Relaxed structures: Hg2SeTe

In Hg2SeTe, a fraction x of the Se atoms was replaced by S. Every composition used one cell of 16 atoms with 4 of these sites, and the atoms and the lattice relaxed.

Hg4SeSTe2 (Pm), relaxed in LDA (VASP):
{"group": "Pm", "cell": {"a": 7.203, "b": 4.381, "c": 7.604, "beta": 90.03}, "sites": [["Hg", "1a", 0.0097, 0, 0.6652], ["Hg", "1a", 0.4833, 0, 0.3254], ["Hg", "1b", 0.0307, 0.5, 0.1673], ["Hg", "1b", 0.4809, 0.5, 0.8421], ["S", "1b", 0.38, 0.5, 0.1682], ["Se", "1a", 0.3751, 0, 0.665], ["Te", "1a", 0.8714, 0, 0.3287], ["Te", "1b", 0.8689, 0.5, 0.8381]]}

Hg2STe (P3m1), relaxed in LDA (VASP):
{"group": "P3m1", "cell": {"a": 4.338, "c": 7.148}, "sites": [["Hg", "1b", "1/3", "2/3", 0.9736], ["Hg", "1c", "2/3", "1/3", 0.5224], ["S", "1b", "1/3", "2/3", 0.6221], ["Te", "1c", "2/3", "1/3", 0.1319]]}
